Computed properties of TiGa2 (I4/mmm)

TiGa2 was derived from TiAl2 (I4/mmm; itself made from Al by substitution) by replacing Al by Ga.

r2SCAN: meta-GGA DFT (our DFT code), gave the structure
PBEsol: plane-wave DFT (our DFT code), relaxed for itself

Computing times, on virtual CPUs of a shared Intel Xeon (Granite Rapids) server
Method | k-points | One run
r2SCAN (our DFT code) | 13×13×13 | 65 s on 1 CPU
r2SCAN (VASP) | 13×13×13 | not given
PBEsol (our DFT code) | 13×13×13 | 24 s on 1 CPU
r2SCAN+SOC (our DFT code) | 13×13×13 | 1.7 min on 2 CPUs
One run is the wall time to compute the 3-atom cell from scratch, at fixed geometry with those k-points, plus any analysis of its bands, orbitals and charges, which differs between methods.

A machine-learned potential finds that this structure, once disturbed, distorts and gains at least 32 meV per atom. The plasma energy is the unscreened one, from the bands' slopes on the Fermi surface, which was sampled on a fine grid of its own, and not on the k-mesh. It is not the plasmon's energy, which is shifted by transitions between bands. Among metals that have been measured, Drude fits to optical data mostly come within 10% of such values for simple and noble metals. They are up to about 40% lower for transition metals and their compounds, and lower still for strongly correlated ones. The mean over directions is a root mean square. The product ρλ of resistivity and mean free path follows from the Fermi surface alone, which was sampled on a fine grid of its own, and not on the k-mesh. It assumes one mean free path λ for all electrons, and gives neither ρ nor λ by itself. The smaller it is, the less resistivity a thin film's or wire's surfaces add. As a guide to real films it is rough: among metals that have been measured, fits to resistivity against thickness match it for some, and are larger for most, at times tenfold. The mean over directions is a harmonic one, and can be far from the value in any one direction: here the values in the basal plane and along c differ by a factor of up to 1.7.

Property | Method and value
Formation energy (eV/atom) | r2SCAN gives −0.220, PBEsol gives −0.251
Volume per atom (Å³) | r2SCAN gives 15.98, PBEsol gives 15.78
Drude plasma energy (mean over directions), in eV | r2SCAN gives 5.47, PBEsol gives 5.09
Resistivity times mean free path, ρλ (mean over directions), in 10⁻¹⁶ Ω m² | r2SCAN gives 9.9, PBEsol gives 11.5

It has no band gap in r2SCAN, and the states at the Fermi level are mainly Ti d and Ga p. The machine-learned potential PET-OMAD-S has no result, as it relaxes the parent to another structure.

At 0 K, PBEsol finds it unstable against strain.

{"space_group": "I4/mmm (No. 139)", "abc_angstrom": [2.991, 2.991, 10.716], "angles": [90, 90, 90], "sites": [["Ga", "4e", 0, 0, 0.3348], ["Ti", "2a", 0, 0, 0]]}